Computed properties of Bi2AsPSe8 (P1)

This crystal was derived from AuPSe4 (P-1) by replacing 50% of the P by As in an ordered pattern, then replacing Au by Sc, then replacing Sc by Bi.

How was it computed?
We optimised the atoms and lattice with plane-wave rVV10 in our DFT code. We then ran the hybrid HSE06+D3(BJ) (VASP) on the result.

Computing times, on virtual CPUs of a shared AMD EPYC server
Method | k-points | One run
rVV10 (our DFT code) | 4×3×4 | 2.1 min on 1 CPU
PBE0 (VASP) | 2×2×2 | not given
HSE06+D3(BJ) (VASP) | 2×2×2 | not given
One run is the wall time to compute the 12-atom cell from scratch, at fixed geometry with those k-points, plus any analysis of its bands, orbitals and charges, which differs between methods.

An atom moved by 1.2 Å as the cell relaxed, so its bonds may not be those that it was built with. The cell's proportions changed by 33% as it relaxed. Spin-orbit coupling is left out of the properties listed below, though the crystal holds Bi. The formation energy's elemental references include orthorhombic P. The geometry comes from the rVV10 functional, which tends to make lattice constants too large, by up to about 3%.

Where are the atoms?
The crystal is triclinic (P1). Its primitive cell in extended XYZ format, in Å:
12
Lattice="6.18 -0.965 -0.9601 0.4645 9.3952 -0.552 -1.0859 1.199 5.9853" pbc="T T T"
As 0.213 7.535 3.003
P 5.453 1.974 1.625
Se 1.407 2.335 2.131
Se 4.164 6.48 3.096
Se 1.496 7.96 0.457
Se 4.96 2.579 3.76
Se 1.187 9.569 4.081
Se 4.01 0.261 1.174
Se 1.366 5.773 4.183
Se 5.011 3.704 0.21
Bi 4.332 9.51 4.173
Bi 2.531 4.909 1.183

What does the calculation predict?
Property | Method and value
Band gap (eV) | rVV10 gives 0.39, HSE06+D3(BJ) gives 0.91
Formation energy (eV/atom) | rVV10 gives −0.080
Volume per atom (Å³) | rVV10 gives 28.62
Bulk modulus (GPa) | rVV10 gives 28

In rVV10 the gap is indirect; the valence edge is mainly Se p; the conduction edge is mainly Se p and Bi p. PBE0 typically makes a semiconductor's gap 0.5 eV too wide. The hybrid PBE0 in the program VASP disagrees on the band gap, giving 1.54 eV. r2SCAN+D3(BJ) in our DFT code has no result, as it relaxes the crystal to another structure. The hybrid HSE06+D3(BJ) in our DFT code has no result, as it relaxes the crystal to another structure.

What is known of its stability?
At 0 K, rVV10 finds no imaginary vibration at the zone centre. LDA in the program VASP and local-orbital LDA in the program CP2K relax the crystal into a higher symmetry, or very nearly so.